Relaxed structures: TiAu

In TiAu, one Au atom in 16 was replaced by Ge, As or Mo. All runs used one cell of 32 atoms, in which the atoms and the lattice relaxed.

TiAu (P4/nmm), relaxed in HSE12s:
{"group": "P4/nmm", "origin": 2, "cell": {"a": 3.278, "c": 6.206}, "sites": [["Au", "2c", 0.25, 0.25, 0.3614], ["Ti", "2c", 0.25, 0.25, 0.8668]]}

Ge substituting for Au in TiAu (P4/nmm), 1 in 16, relaxed in r2SCAN:
{"group": "I4mm", "cell": {"a": 9.417, "c": 12.12}, "sites": [["Au", "2a", 0, 0, 0.9455], ["Au", "4b", 0, 0.5, 0.4418], ["Au", "8c", 0.2471, 0.2471, 0.9441], ["Au", "8d", 0, 0.2456, 0.3089], ["Au", "8d", 0, 0.2465, 0.8037], ["Ge", "2a", 0, 0, 0.4512], ["Ti", "2a", 0, 0, 0.1899], ["Ti", "2a", 0, 0, 0.6841], ["Ti", "4b", 0, 0.5, 0.1959], ["Ti", "8c", 0.2496, 0.2496, 0.1932], ["Ti", "8d", 0, 0.2506, 0.0573], ["Ti", "8d", 0, 0.2553, 0.5562]]}

Ge substituting for Au in TiAu (P4/nmm), 1 in 16, relaxed in PBEsol:
{"group": "I4mm", "cell": {"a": 9.358, "c": 11.981}, "sites": [["Au", "2a", 0, 0, 0.9451], ["Au", "4b", 0, 0.5, 0.4414], ["Au", "8c", 0.2473, 0.2473, 0.9438], ["Au", "8d", 0, 0.2451, 0.3094], ["Au", "8d", 0, 0.2466, 0.804], ["Ge", "2a", 0, 0, 0.4504], ["Ti", "2a", 0, 0, 0.1894], ["Ti", "2a", 0, 0, 0.684], ["Ti", "4b", 0, 0.5, 0.1956], ["Ti", "8c", 0.2494, 0.2494, 0.193], ["Ti", "8d", 0, 0.2506, 0.0575], ["Ti", "8d", 0, 0.2552, 0.5566]]}

Ge substituting for Au in TiAu (P4/nmm), 1 in 16, relaxed in HSE06:
{"group": "I4mm", "cell": {"a": 9.309, "c": 12.3}, "sites": [["Au", "2a", 0, 0, 0.9457], ["Au", "4b", 0, 0.5, 0.4408], ["Au", "8c", 0.2472, 0.2472, 0.9441], ["Au", "8d", 0, 0.2446, 0.3094], ["Au", "8d", 0, 0.2462, 0.8043], ["Ge", "2a", 0, 0, 0.4473], ["Ti", "2a", 0, 0, 0.1879], ["Ti", "2a", 0, 0, 0.6833], ["Ti", "4b", 0, 0.5, 0.1952], ["Ti", "8c", 0.25, 0.25, 0.192], ["Ti", "8d", 0, 0.2511, 0.0587], ["Ti", "8d", 0, 0.2558, 0.5575]]}

As substituting for Au in TiAu (P4/nmm), 1 in 16, relaxed in r2SCAN:
{"group": "I4mm", "cell": {"a": 9.432, "c": 12.136}, "sites": [["As", "2a", 0, 0, 0.4726], ["Au", "2a", 0, 0, 0.9435], ["Au", "4b", 0, 0.5, 0.4431], ["Au", "8c", 0.2463, 0.2463, 0.9427], ["Au", "8d", 0, 0.2491, 0.8032], ["Au", "8d", 0, 0.2505, 0.3067], ["Ti", "2a", 0, 0, 0.1902], ["Ti", "2a", 0, 0, 0.691], ["Ti", "4b", 0, 0.5, 0.1933], ["Ti", "8c", 0.2491, 0.2491, 0.1928], ["Ti", "8d", 0, 0.2497, 0.0563], ["Ti", "8d", 0, 0.2538, 0.5557]]}

As substituting for Au in TiAu (P4/nmm), 1 in 16, relaxed in PBEsol:
{"group": "I4mm", "cell": {"a": 9.373, "c": 11.979}, "sites": [["As", "2a", 0, 0, 0.4683], ["Au", "2a", 0, 0, 0.9434], ["Au", "4b", 0, 0.5, 0.4426], ["Au", "8c", 0.2464, 0.2464, 0.9425], ["Au", "8d", 0, 0.2486, 0.8034], ["Au", "8d", 0, 0.2494, 0.3078], ["Ti", "2a", 0, 0, 0.1906], ["Ti", "2a", 0, 0, 0.6891], ["Ti", "4b", 0, 0.5, 0.1935], ["Ti", "8c", 0.249, 0.249, 0.1926], ["Ti", "8d", 0, 0.2496, 0.0568], ["Ti", "8d", 0, 0.2539, 0.5559]]}

As substituting for Au in TiAu (P4/nmm), 1 in 16, relaxed in HSE06:
{"group": "I4mm", "cell": {"a": 9.328, "c": 12.299}, "sites": [["As", "2a", 0, 0, 0.4707], ["Au", "2a", 0, 0, 0.9439], ["Au", "4b", 0, 0.5, 0.4418], ["Au", "8c", 0.2458, 0.2458, 0.9427], ["Au", "8d", 0, 0.2482, 0.8035], ["Au", "8d", 0, 0.2486, 0.3078], ["Ti", "2a", 0, 0, 0.1871], ["Ti", "2a", 0, 0, 0.688], ["Ti", "4b", 0, 0.5, 0.1929], ["Ti", "8c", 0.2492, 0.2492, 0.1918], ["Ti", "8d", 0, 0.2506, 0.0575], ["Ti", "8d", 0, 0.2544, 0.557]]}

Mo substituting for Au in TiAu (P4/nmm), 1 in 16, relaxed in r2SCAN:
{"group": "I4mm", "cell": {"a": 9.466, "c": 12.043}, "sites": [["Au", "2a", 0, 0, 0.9421], ["Au", "4b", 0, 0.5, 0.4389], ["Au", "8c", 0.2487, 0.2487, 0.444], ["Au", "8d", 0, 0.2427, 0.3069], ["Au", "8d", 0, 0.2488, 0.8023], ["Mo", "2a", 0, 0, 0.4803], ["Ti", "2a", 0, 0, 0.1918], ["Ti", "2a", 0, 0, 0.6905], ["Ti", "4b", 0, 0.5, 0.1937], ["Ti", "8c", 0.2458, 0.2458, 0.1939], ["Ti", "8d", 0, 0.2492, 0.0553], ["Ti", "8d", 0, 0.2583, 0.555]]}

Mo substituting for Au in TiAu (P4/nmm), 1 in 16, relaxed in PBEsol:
{"group": "I4mm", "cell": {"a": 9.37, "c": 11.963}, "sites": [["Au", "2a", 0, 0, 0.9409], ["Au", "4b", 0, 0.5, 0.4425], ["Au", "8c", 0.2482, 0.2482, 0.445], ["Au", "8d", 0, 0.2472, 0.3064], ["Au", "8d", 0, 0.2505, 0.804], ["Mo", "2a", 0, 0, 0.4632], ["Ti", "2a", 0, 0, 0.1915], ["Ti", "2a", 0, 0, 0.6903], ["Ti", "4b", 0, 0.5, 0.1903], ["Ti", "8c", 0.2464, 0.2464, 0.1942], ["Ti", "8d", 0, 0.2484, 0.0557], ["Ti", "8d", 0, 0.2502, 0.5568]]}

Mo substituting for Au in TiAu (P4/nmm), 1 in 16, relaxed in HSE06:
{"group": "I4mm", "cell": {"a": 9.4, "c": 12.142}, "sites": [["Au", "2a", 0, 0, 0.9419], ["Au", "4b", 0, 0.5, 0.437], ["Au", "8c", 0.2492, 0.2492, 0.4429], ["Au", "8d", 0, 0.2409, 0.3082], ["Au", "8d", 0, 0.2481, 0.8025], ["Mo", "2a", 0, 0, 0.4871], ["Ti", "2a", 0, 0, 0.1901], ["Ti", "2a", 0, 0, 0.6905], ["Ti", "4b", 0, 0.5, 0.1937], ["Ti", "8c", 0.245, 0.245, 0.1926], ["Ti", "8d", 0, 0.2494, 0.0562], ["Ti", "8d", 0, 0.2616, 0.5549]]}

Mo substituting for Au in TiAu (P4/nmm), 1 in 16, relaxed in HSE12s:
{"group": "I4mm", "cell": {"a": 9.375, "c": 12.179}, "sites": [["Au", "2a", 0, 0, 0.9417], ["Au", "4b", 0, 0.5, 0.4368], ["Au", "8c", 0.2492, 0.2492, 0.4428], ["Au", "8d", 0, 0.2409, 0.3085], ["Au", "8d", 0, 0.248, 0.8025], ["Mo", "2a", 0, 0, 0.4879], ["Ti", "2a", 0, 0, 0.1899], ["Ti", "2a", 0, 0, 0.6895], ["Ti", "4b", 0, 0.5, 0.1934], ["Ti", "8c", 0.2447, 0.2447, 0.1923], ["Ti", "8d", 0, 0.2492, 0.0563], ["Ti", "8d", 0, 0.262, 0.5552]]}
